Relaxed structures: KTlI2

Hydrostatic pressure was applied to KTlI2. The atoms and the lattice relaxed at each pressure.

KTlI2 (R-3m), relaxed in HSE06 (VASP):
{"group": "R-3m", "cell": {"a": 5.043, "c": 24.772}, "sites": [["I", "6c", 0, 0, 0.2501], ["K", "3a", 0, 0, 0], ["Tl", "3b", 0, 0, 0.5]]}

KTlI2 (R-3m), relaxed in PBEsol (VASP):
{"group": "R-3m", "cell": {"a": 4.916, "c": 24.191}, "sites": [["I", "6c", 0, 0, 0.249], ["K", "3a", 0, 0, 0], ["Tl", "3b", 0, 0, 0.5]]}

KTlI2 (R-3m), relaxed in r2SCAN (VASP):
{"group": "R-3m", "cell": {"a": 4.999, "c": 24.63}, "sites": [["I", "6c", 0, 0, 0.2502], ["K", "3a", 0, 0, 0], ["Tl", "3b", 0, 0, 0.5]]}

KTlI2 (R-3m), relaxed in N12 (VASP):
{"group": "R-3m", "cell": {"a": 5.011, "c": 24.596}, "sites": [["I", "6c", 0, 0, 0.2498], ["K", "3a", 0, 0, 0], ["Tl", "3b", 0, 0, 0.5]]}

KTlI2 (R-3m), relaxed in vdW-DF-cx (SIESTA):
{"group": "R-3m", "cell": {"a": 4.951, "c": 24.431}, "sites": [["I", "6c", 0, 0, 0.25], ["K", "3a", 0, 0, 0], ["Tl", "3b", 0, 0, 0.5]]}

KTlI2 (R-3m), at 2 GPa, relaxed in HSE06 (VASP):
{"group": "R-3m", "cell": {"a": 4.834, "c": 23.924}, "sites": [["I", "6c", 0, 0, 0.2509], ["K", "3a", 0, 0, 0], ["Tl", "3b", 0, 0, 0.5]]}

KTlI2 (R-3m), at 2 GPa, relaxed in PBEsol (VASP):
{"group": "R-3m", "cell": {"a": 4.729, "c": 23.561}, "sites": [["I", "6c", 0, 0, 0.2501], ["K", "3a", 0, 0, 0], ["Tl", "3b", 0, 0, 0.5]]}

KTlI2 (R-3m), at 2 GPa, relaxed in r2SCAN (VASP):
{"group": "R-3m", "cell": {"a": 4.805, "c": 23.931}, "sites": [["I", "6c", 0, 0, 0.251], ["K", "3a", 0, 0, 0], ["Tl", "3b", 0, 0, 0.5]]}

KTlI2 (R-3m), at 2 GPa, relaxed in N12 (VASP):
{"group": "R-3m", "cell": {"a": 4.802, "c": 23.736}, "sites": [["I", "6c", 0, 0, 0.2507], ["K", "3a", 0, 0, 0], ["Tl", "3b", 0, 0, 0.5]]}

KTlI2 (R-3m), at 2 GPa, relaxed in vdW-DF-cx (SIESTA):
{"group": "R-3m", "cell": {"a": 4.732, "c": 24.008}, "sites": [["I", "6c", 0, 0, 0.2511], ["K", "3a", 0, 0, 0], ["Tl", "3b", 0, 0, 0.5]]}

KTlI2 (R-3m), at 4 GPa, relaxed in HSE06 (VASP):
{"group": "R-3m", "cell": {"a": 4.68, "c": 23.615}, "sites": [["I", "6c", 0, 0, 0.2513], ["K", "3a", 0, 0, 0], ["Tl", "3b", 0, 0, 0.5]]}

KTlI2 (R-3m), at 4 GPa, relaxed in PBEsol (VASP):
{"group": "R-3m", "cell": {"a": 4.554, "c": 23.639}, "sites": [["I", "6c", 0, 0, 0.2507], ["K", "3a", 0, 0, 0], ["Tl", "3b", 0, 0, 0.5]]}

KTlI2 (R-3m), at 4 GPa, relaxed in r2SCAN (VASP):
{"group": "R-3m", "cell": {"a": 4.647, "c": 23.774}, "sites": [["I", "6c", 0, 0, 0.2515], ["K", "3a", 0, 0, 0], ["Tl", "3b", 0, 0, 0.5]]}

KTlI2 (R-3m), at 4 GPa, relaxed in N12 (VASP):
{"group": "R-3m", "cell": {"a": 4.648, "c": 23.438}, "sites": [["I", "6c", 0, 0, 0.2513], ["K", "3a", 0, 0, 0], ["Tl", "3b", 0, 0, 0.5]]}

KTlI2 (R-3m), at 4 GPa, relaxed in vdW-DF-cx (SIESTA):
{"group": "R-3m", "cell": {"a": 4.506, "c": 24.53}, "sites": [["I", "6c", 0, 0, 0.2516], ["K", "3a", 0, 0, 0], ["Tl", "3b", 0, 0, 0.5]]}

KTlI2 (R-3m), at 6 GPa, relaxed in HSE06 (VASP):
{"group": "R-3m", "cell": {"a": 4.495, "c": 24.057}, "sites": [["I", "6c", 0, 0, 0.2516], ["K", "3a", 0, 0, 0], ["Tl", "3b", 0, 0, 0.5]]}

KTlI2 (R-3m), at 6 GPa, relaxed in PBEsol (VASP):
{"group": "R-3m", "cell": {"a": 4.336, "c": 24.504}, "sites": [["I", "6c", 0, 0, 0.251], ["K", "3a", 0, 0, 0], ["Tl", "3b", 0, 0, 0.5]]}

KTlI2 (R-3m), at 6 GPa, relaxed in r2SCAN (VASP):
{"group": "R-3m", "cell": {"a": 4.464, "c": 24.266}, "sites": [["I", "6c", 0, 0, 0.2517], ["K", "3a", 0, 0, 0], ["Tl", "3b", 0, 0, 0.5]]}

KTlI2 (R-3m), at 6 GPa, relaxed in N12 (VASP):
{"group": "R-3m", "cell": {"a": 4.463, "c": 23.89}, "sites": [["I", "6c", 0, 0, 0.2516], ["K", "3a", 0, 0, 0], ["Tl", "3b", 0, 0, 0.5]]}

KTlI2 (R-3m), at 6 GPa, relaxed in vdW-DF-cx (SIESTA) (doubtful: it relaxed to a cell whose proportions differ from the given one's by over 8%):
{"group": "R-3m", "cell": {"a": 4.311, "c": 25.188}, "sites": [["I", "6c", 0, 0, 0.2518], ["K", "3a", 0, 0, 0], ["Tl", "3b", 0, 0, 0.5]]}

KTlI2 (R-3m), at 8 GPa, relaxed in HSE06 (VASP):
{"group": "R-3m", "cell": {"a": 4.297, "c": 24.887}, "sites": [["I", "6c", 0, 0, 0.2517], ["K", "3a", 0, 0, 0], ["Tl", "3b", 0, 0, 0.5]]}

KTlI2 (R-3m), at 8 GPa, relaxed in PBEsol (VASP):
{"group": "R-3m", "cell": {"a": 4.158, "c": 25.23}, "sites": [["I", "6c", 0, 0, 0.2512], ["K", "3a", 0, 0, 0], ["Tl", "3b", 0, 0, 0.5]]}

KTlI2 (R-3m), at 8 GPa, relaxed in r2SCAN (VASP):
{"group": "R-3m", "cell": {"a": 4.288, "c": 24.938}, "sites": [["I", "6c", 0, 0, 0.2518], ["K", "3a", 0, 0, 0], ["Tl", "3b", 0, 0, 0.5]]}

KTlI2 (R-3m), at 8 GPa, relaxed in N12 (VASP):
{"group": "R-3m", "cell": {"a": 4.263, "c": 24.743}, "sites": [["I", "6c", 0, 0, 0.2518], ["K", "3a", 0, 0, 0], ["Tl", "3b", 0, 0, 0.5]]}

KTlI2 (R-3m), at 8 GPa, relaxed in vdW-DF-cx (SIESTA):
{"group": "R-3m", "cell": {"a": 4.162, "c": 25.646}, "sites": [["I", "6c", 0, 0, 0.2519], ["K", "3a", 0, 0, 0], ["Tl", "3b", 0, 0, 0.5]]}
